Computed properties of Cu3Ni3C2 (R-3)

This crystal was derived from Ni3C (R-3c) by making a 2 + 2 superlattice of Ni and Cu (0001) planes.

How was it computed?
The geometry is from r2SCAN (VASP, 520 eV cutoff) under symmetry constraints. Values from the machine-learned potential PET-OMat-S follow a separate relaxation.

Computing times, on virtual CPUs of a shared Intel Xeon server
Method | k-points | One run
r2SCAN (VASP) | 8×8×8 | not given
r2SCAN (GPAW) | 8×8×8 | 47 min on 8 CPUs
TM (VASP) | 8×8×8 | not given
PET-OMat-S | n/a | under 1 s on 1 CPU
One run is the wall time to compute the 16-atom cell from scratch, at fixed geometry with those k-points, plus any analysis of its bands, orbitals and charges, which differs between methods.

The properties listed below are for a state with no moment on Ni. The formation energy's elemental references include diamond-cubic C. The density of states is a broadened average over interpolated bands, and can be 20% or more from the value at the Fermi level itself. A review of the runs doubts the density of states, as the average over energy may be far from the value at the Fermi level itself, and can even change the other way.

Where are the atoms?
{"space_group": "R-3 (No. 148, hexagonal axes)", "abc_angstrom": [4.663, 4.663, 26.172], "angles": [90, 90, 120], "sites": [["C", "3a", 0, 0, 0], ["C", "3b", 0, 0, 0.5], ["C", "6c", 0, 0, 0.2414], ["Cu", "18f", 0.0007, 0.3347, 0.2889], ["Ni", "18f", 0.0049, 0.329, 0.1263]]}

What does the calculation predict?
Formation energy (eV/atom): r2SCAN gives 0.296, PET-OMat-S gives 0.293
Volume per atom (Å³): r2SCAN gives 10.27, PET-OMat-S gives 10.44
Bulk modulus (GPa): PET-OMat-S gives 146
Density of states within 0.4 eV of E_F (states/eV per atom): r2SCAN gives 0.41

It has no band gap in r2SCAN, and the states at the Fermi level are mainly Ni d and Cu d.

What is known of its stability?
At 0 K, PET-OMat-S finds no imaginary vibration in a supercell of 64 atoms. In r2SCAN it is unstable against its elements.